Crystal record: Sc2InGaO6 (R32)

This crystal was built from ScInO3 (R32; itself made from In2O3 by substitution) by replacing 50% of the In by Ga in an ordered pattern, then rearranging the Ga and In atoms into a pattern of space group R32.

How was it computed?
PBE: plane-wave DFT (VASP), gave the structure
SevenNet-0: machine-learned potential, relaxed for itself

Computing times, on virtual CPUs of a shared server
Method | k-points | One run
PBE (VASP) | 5×5×5 | 5.5 min on 2 CPUs
SevenNet-0 | n/a | under 1 s on 1 CPU
One run is the wall time to compute the 20-atom cell from scratch, at fixed geometry with those k-points, plus any analysis of its bands, orbitals and charges, which differs between methods.

Where are the atoms?
The crystal is trigonal, R32 (No. 155, hexagonal axes), with a = 5.337 Å, c = 28.875 Å. Its sites are O 18f (0.3676, 0.0319, 0.0801), 9d (0, 0.6850, 0), 9e (0, 0.7118, 1/2); Sc 6c (0, 0, 0.4454), 6c (0, 0, 0.0517); Ga 6c (0, 0, 0.3045); In 6c (0, 0, 0.1986). Sc has 6 O at 2.05 to 2.25 Å; In has 6 O at 2.12 to 2.25 Å; Ga has 6 O at 2.01 to 2.18 Å.

What is known of its stability?
At 0 K, SevenNet-0 finds no imaginary vibration in a supercell of 80 atoms. In PBE another ordering, of space group R3, lies 22 meV/atom lower.

What does the calculation predict?
Property | Method and value
Band gap (eV) | PBE gives 3.07
Formation energy (eV/atom) | PBE gives −2.553, SevenNet-0 gives −2.597
Volume per atom (Å³) | PBE gives 11.87, SevenNet-0 gives 11.84
Bulk modulus (GPa) | SevenNet-0 gives 171
Harmonic-mean electron mass (m_e) | PBE gives 0.384

In PBE the gap is nearly direct in this ordered cell; the valence edge is mainly O p.